Computed properties of W2BSi (P-6m2)

This crystal was built from W2CSi (P-6m2; itself made from WC by substitution) by replacing C by B.

How was it computed?
Our DFT code relaxed the cell in PBEsol, with our DFT code's soft PAW datasets, plane waves to 420 eV, Gaussian smearing of 0.1 eV. A copy was also relaxed with the machine-learned potential PET-MAD-S 1.6 and revPBE (GPAW).

Computing times, on virtual CPUs of a shared Intel Xeon (Granite Rapids) server
Method | k-points | One run
PBEsol (our DFT code) | 15×15×6 | 27 s on 1 CPU
revPBE (GPAW) | 15×15×6 | not given
PET-MAD-S 1.6 | n/a | under 1 s on 1 CPU
One run is the wall time to compute the 4-atom cell from scratch, at fixed geometry with those k-points, plus any analysis of its bands, orbitals and charges, which differs between methods.

The density of states is a broadened average over interpolated bands, and can be 20% or more from the value at the Fermi level itself. The Fermi velocity is from interpolated bands, which at times puts it 10 to 20% too low.

Where are the atoms?
The crystal is hexagonal (P-6m2). Its primitive cell in extended XYZ format, in Å:
4
Lattice="2.9594 0 0 -1.4797 2.5629 0 0 0 6.7798" pbc="T T T"
B 1.48 0.854 0
Si 1.48 0.854 3.39
W 0 0 5.318
W 0 0 1.462

What does the calculation predict?
Formation energy (eV/atom): PBEsol gives −0.095, PET-MAD-S 1.6 gives −0.104, revPBE gives −0.041
Volume per atom (Å³): PBEsol gives 12.86, PET-MAD-S 1.6 gives 13.02, revPBE gives 13.31
Bulk modulus (GPa): PBEsol gives 269, PET-MAD-S 1.6 gives 242
Density of states at E_F (states/eV per atom): PBEsol gives 0.58, revPBE gives 0.62
Shear modulus (GPa): PBEsol gives 88, PET-MAD-S 1.6 gives 140
Highest phonon at Γ (cm⁻¹): PBEsol gives 699, PET-MAD-S 1.6 gives 697
Mean Fermi velocity (10⁵ m/s): PBEsol gives 3.8, revPBE gives 3.6

It has no band gap in PBEsol, and the states at the Fermi level are mainly W d.

What is known of its stability?
At 0 K, PBEsol finds no imaginary vibration at the zone centre.